Relaxed structures: Zr4GaB

In Zr4GaB, a fraction x of the B atoms was replaced by C. Every composition used one cell of 12 atoms with 2 of these sites, and the atoms and the lattice relaxed.

Zr8Ga2BC (P422), relaxed in PBEsol (VASP):
{"group": "P422", "cell": {"a": 6.256, "c": 5.372}, "sites": [["B", "1d", 0.5, 0.5, 0.5], ["C", "1c", 0.5, 0.5, 0], ["Ga", "1a", 0, 0, 0], ["Ga", "1b", 0, 0, 0.5], ["Zr", "8p", 0.1828, 0.3591, 0.7532]]}

Zr8Ga2BC (P422), relaxed in LDA (GPAW):
{"group": "P422", "cell": {"a": 6.184, "c": 5.335}, "sites": [["B", "1d", 0.5, 0.5, 0.5], ["C", "1c", 0.5, 0.5, 0], ["Ga", "1a", 0, 0, 0], ["Ga", "1b", 0, 0, 0.5], ["Zr", "8p", 0.1826, 0.3599, 0.7534]]}

Zr4GaC (P4/mcc), relaxed in PBEsol (VASP):
{"group": "P4/mcc", "cell": {"a": 6.202, "c": 5.364}, "sites": [["C", "2c", 0.5, 0.5, 0.25], ["Ga", "2a", 0, 0, 0.25], ["Zr", "8m", 0.1863, 0.3605, 0]]}

Zr4GaC (P4/mcc), relaxed in LDA (GPAW):
{"group": "P4/mcc", "cell": {"a": 6.106, "c": 5.379}, "sites": [["C", "2c", 0.5, 0.5, 0.25], ["Ga", "2a", 0, 0, 0.25], ["Zr", "8m", 0.1881, 0.3622, 0]]}
